Rb2TiCl2Br4 (C2/m)

The starting structure is a calculated one from the Alexandria database (agm004564744).

r2SCAN: meta-GGA DFT (our DFT code), gave the structure
HSE06: hybrid DFT (VASP), at the r2SCAN geometry
PBEsol: plane-wave DFT (our DFT code), relaxed for itself

Computing times, on virtual CPUs of a shared AMD EPYC server
Method | k-points | One run
r2SCAN (our DFT code) | 4×4×4 | 51 s on 1 CPU
PBEsol (our DFT code) | 4×4×4 | 28 s on 1 CPU
LAK (VASP) | 4×4×4 | not given
mTASK (VASP) | 4×4×4 | not given
HISS (our DFT code) | 2×2×2 | 50 s on 1 CPU
HSE06 (VASP) | 2×2×2 | not given
One run is the wall time to compute the 9-atom cell from scratch, at fixed geometry with those k-points, plus any analysis of its bands, orbitals and charges, which differs between methods.

The formation energy's elemental references include the Br2 molecule.

The crystal is monoclinic (C2/m). Its primitive cell in fractional coordinates:
a, b, c = 7.19, 7.19, 6.147 Å; α, β, γ = 94.38°, 94.38°, 61.63°
Cl 0.1498 0.1498 0.2582
Cl 0.8502 0.8502 0.7418
Ti 0 0 0
Br 0.8458 0.3334 0.7879
Br 0.1542 0.6666 0.2121
Br 0.6666 0.1542 0.2121
Br 0.3334 0.8458 0.7879
Rb 0.3359 0.3359 0.7284
Rb 0.6641 0.6641 0.2716

At 0 K, r2SCAN finds no imaginary vibration at the zone centre, though PBEsol finds almost no stiffness against one strain.

Band gap (eV): r2SCAN gives 1.87, HSE06 gives 2.79, PBEsol gives 1.58
Formation energy (eV/atom): r2SCAN gives −1.905, PBEsol gives −1.704
Volume per atom (Å³): r2SCAN gives 30.95, PBEsol gives 29.71
Mean static permittivity: r2SCAN gives 9.7, PBEsol gives 11.5
Mean electronic permittivity: r2SCAN gives 3.61, PBEsol gives 4.14

In r2SCAN the gap is nearly direct; the valence edge is mainly Br p; the conduction edge is mainly Ti d. The Bethe-Salpeter method HSE06+BSE in the program VASP has no result, as it failed a test of convergence.